Computed properties of PbTi2O5 (C2)

This crystal was modelled from BaTi2O5 (C2) by replacing Ba by Pb.

HSE06: hybrid DFT (our DFT code), gave the structure
G0W0@PBEsol: many-body GW (VASP), at the HSE06 geometry
r2SCAN: meta-GGA DFT (our DFT code), relaxed for itself

Computing times, on virtual CPUs of a shared Intel Xeon server
Method | k-points | One run
HSE06 (our DFT code) | 4×4×2 | 3.5 min on 2 CPUs
r2SCAN (our DFT code) | 5×5×2 | 2.3 min on 1 CPU
r2SCAN+rVV10 (our DFT code) | 5×5×2 | 2 min on 2 CPUs
Hartree-Fock (our DFT code) | 4×4×2 | 3.1 min on 8 CPUs
G0W0@PBEsol (VASP) | 4×4×2 | not given
One run is the wall time to compute the 24-atom cell from scratch, at fixed geometry with those k-points, plus any analysis of its bands, orbitals and charges, which differs between methods. Semilocal runs correct the energies, forces and stresses of HSE06 (our DFT code) and Hartree-Fock (our DFT code) for a coarse k-mesh, and a single run's time leaves them out.

The G0W0@PBEsol gap is rough, as its basis and k-mesh aren't fully converged. Spin-orbit coupling is left out of the properties listed below, though the crystal holds Pb. The HSE06 k-mesh is coarse, which can put its gap about 0.05 eV off.

Monoclinic, C2 (No. 5), with a = 16.985 Å, b = 3.831 Å, c = 9.302 Å, β = 102.2°
O 2b (0, 0.506, 1/2), 4c (0.0393, 0.016, 0.722), 4c (0.0559, 0.519, 0.202), 4c (0.3875, 0.017, 0.059), 4c (0.3484, 0.012, 0.316), 4c (0.1773, 0.012, 0.166), 4c (0.2895, 0.009, 0.618), 4c (0.2648, 0.513, 0.102)
Ti 4c (0.0360, 0.473, 0.703), 4c (0.1619, 0.507, 0.190), 4c (0.2953, 0.015, 0.125)
Pb 2a (0, 0.966, 0), 4c (0.3478, 0.493, 0.496)

Ti has 6 O at 1.76 to 2.33 Å.

Method | Band gap (eV) | Formation energy (eV/atom) | Volume per atom (Å³) | Highest TO phonon at Γ (cm⁻¹)
HSE06 | 3.73 | −2.685 | 12.33 | 833
G0W0@PBEsol | 4.23 | n/a | n/a | n/a
r2SCAN | 2.69 | −2.835 | 12.35 | 815

In HSE06 the gap is indirect. Hartree-Fock typically makes a semiconductor's gap 5.9 eV too wide. Hartree-Fock in our DFT code disagrees on the band gap, giving 10.97 eV.

At 0 K, HSE06 finds it unstable, with imaginary vibration at the zone centre (down to 53i cm⁻¹).